Relaxed structures: Zn2PI

Superlattices of Zn2PI and Zn2PBr were built with (0001) interfaces. Each has n planes of I and then n of Br, and n was varied. Indices refer to the conventional cell of the ordered crystal (P3m1). Each stands free: its atoms and lattice relaxed, so the two kinds of layer share one in-plane lattice. The two pure crystals are given unstrained, in the same structure.

Zn4P2IBr (P3m1), 2 + 2 superlattice, relaxed in PBE+D3(BJ) (GPAW):
{"group": "P3m1", "cell": {"a": 4.012, "c": 27.858}, "sites": [["Br", "1a", 0, 0, 0.0962], ["Br", "1a", 0, 0, 0.3401], ["I", "1a", 0, 0, 0.5883], ["I", "1a", 0, 0, 0.8445], ["P", "1c", "2/3", "1/3", 0.2237], ["P", "1c", "2/3", "1/3", 0.4675], ["P", "1c", "2/3", "1/3", 0.7238], ["P", "1c", "2/3", "1/3", 0.98], ["Zn", "1a", 0, 0, 0.2286], ["Zn", "1a", 0, 0, 0.4727], ["Zn", "1a", 0, 0, 0.7288], ["Zn", "1a", 0, 0, 0.9848], ["Zn", "1c", "2/3", "1/3", 0.1427], ["Zn", "1c", "2/3", "1/3", 0.3864], ["Zn", "1c", "2/3", "1/3", 0.6429], ["Zn", "1c", "2/3", "1/3", 0.8991]]}
